Relaxed structures: In4SeS3

In In4SeS3, a fraction x of the Se atoms was replaced by Te. Every composition used one cell of 16 atoms with 2 of these sites, and the atoms and the lattice relaxed.

In4SeS3 (Pm), relaxed in PBE:
{"group": "Pm", "cell": {"a": 4.922, "b": 4.044, "c": 10.78, "beta": 90.66}, "sites": [["In", "1a", 0.1255, 0, 0.1163], ["In", "1a", 0.8791, 0, 0.8775], ["In", "1b", 0.3741, 0.5, 0.6219], ["In", "1b", 0.6023, 0.5, 0.38], ["S", "1a", 0.0571, 0, 0.6572], ["S", "1b", 0.4445, 0.5, 0.1537], ["S", "1b", 0.5611, 0.5, 0.8435], ["Se", "1a", 0.9563, 0, 0.3498]]}

In4TeS3 (Pm), relaxed in PBE:
{"group": "Pm", "cell": {"a": 5.085, "b": 4.125, "c": 10.932, "beta": 91.77}, "sites": [["In", "1a", 0.1297, 0, 0.1103], ["In", "1a", 0.8865, 0, 0.8739], ["In", "1b", 0.3733, 0.5, 0.6259], ["In", "1b", 0.5659, 0.5, 0.3811], ["S", "1a", 0.0747, 0, 0.6617], ["S", "1b", 0.4318, 0.5, 0.1524], ["S", "1b", 0.585, 0.5, 0.8406], ["Te", "1a", 0.9531, 0, 0.3541]]}
